Ag2PbSe2Te (Cmc21)

Ag2PbSe2Te was derived from Ag2SnSe2Te (Cmc21) by replacing Sn by Pb.

How was it computed?
We optimised the atoms and lattice with plane-wave r2SCAN in our DFT code, keeping the symmetry. For comparison we relaxed it with PBEsol (our DFT code) and the machine-learned potential PET-OMat-S.

Computing times, on virtual CPUs of a shared AMD EPYC server
Method | k-points | One run
r2SCAN (our DFT code) | 5×5×5 | 3 min on 1 CPU
PBEsol (our DFT code) | 5×5×5 | 2.1 min on 1 CPU
HSE06 (VASP) | 3×3×3 | not given
PET-OMat-S | n/a | 1.2 s on 1 CPU
One run is the wall time to compute the 12-atom cell from scratch, at fixed geometry with those k-points, plus any analysis of its bands, orbitals and charges, which differs between methods.

The density of states is a broadened average over interpolated bands, and can be 20% or more from the value at the Fermi level itself.

What does the calculation predict?
Property | r2SCAN | PBEsol | PET-OMat-S
Formation energy (eV/atom) | −0.146 | −0.035 | −0.116
Volume per atom (Å³) | 30.77 | 29.63 | 31.53
Bulk modulus (GPa) | n/a | 47 | 38
Density of states within 0.4 eV of E_F (states/eV per atom) | 0.37 | 0.52 | n/a
Shear modulus (GPa) | n/a | 8 | 9
Debye temperature from elasticity (K) | n/a | 123 | 129
Highest phonon at Γ (cm⁻¹) | 192 | 184 | 167

It has no band gap in r2SCAN.

What is known of its stability?
At 0 K, r2SCAN finds no imaginary vibration at the zone centre.

Where are the atoms?
The crystal is orthorhombic (Cmc21). Its primitive cell in fractional coordinates:
a, b, c = 7.605, 7.605, 7.336 Å; α, β, γ = 90°, 90°, 60.49°
Se 0.0117 0.3328 0.3588
Se 0.9883 0.6672 0.8588
Se 0.6672 0.9883 0.3588
Se 0.3328 0.0117 0.8588
Ag 0.0191 0.3345 0.9976
Ag 0.9809 0.6655 0.4976
Ag 0.6655 0.9809 0.9976
Ag 0.3345 0.0191 0.4976
Pb 0.6877 0.3123 0.4595
Pb 0.3123 0.6877 0.9595
Te 0.6835 0.3165 0.8618
Te 0.3165 0.6835 0.3618